TiTaWMo (Cmm2)

The starting structure is that of TaMo (Cmmm), with 1/2 of the Mo replaced by W and 1/2 of the Ta replaced by Ti in one ordered arrangement.

How was it computed?
Structure relaxed by LDA in the program Quantum ESPRESSO. Relaxed separately: the machine-learned potential SevenNet-l3i5.

Computing times, on virtual CPUs of a shared server
Method | k-points | One run
LDA (Quantum ESPRESSO) | 14×14×4 | 2.7 min on 8 CPUs
SevenNet-l3i5 | n/a | under 1 s on 1 CPU
One run is the wall time to compute the 4-atom cell from scratch, at fixed geometry with those k-points, plus any analysis of its bands, orbitals and charges, which differs between methods.

The density of states is a broadened average over interpolated bands, and can be 20% or more from the value at the Fermi level itself. The Fermi velocity is from interpolated bands, which at times puts it 10 to 20% too low.

What does the calculation predict?
Property | Method and value
Formation energy (eV/atom) | LDA gives −0.078, SevenNet-l3i5 gives −0.098
Volume per atom (Å³) | LDA gives 15.57, SevenNet-l3i5 gives 16.54
Density of states at E_F (states/eV per atom) | LDA gives 1.02
Mean Fermi velocity (10⁵ m/s) | LDA gives 4.1

It has no band gap in LDA.

What is known of its stability?
At 0 K, SevenNet-l3i5 finds a vibration that is very soft or unstable.

Where are the atoms?
The crystal is orthorhombic (Cmm2). Its primitive cell in POSCAR format:
TiTaWMo
1.0
1.5796 -2.2545 0
1.5796 2.2545 0
0 0 8.744
Ti Mo Ta W
1 1 1 1
Direct
0.5 0.5 0.7524
0 0 0.9951
0.5 0.5 0.2481
0 0 0.5044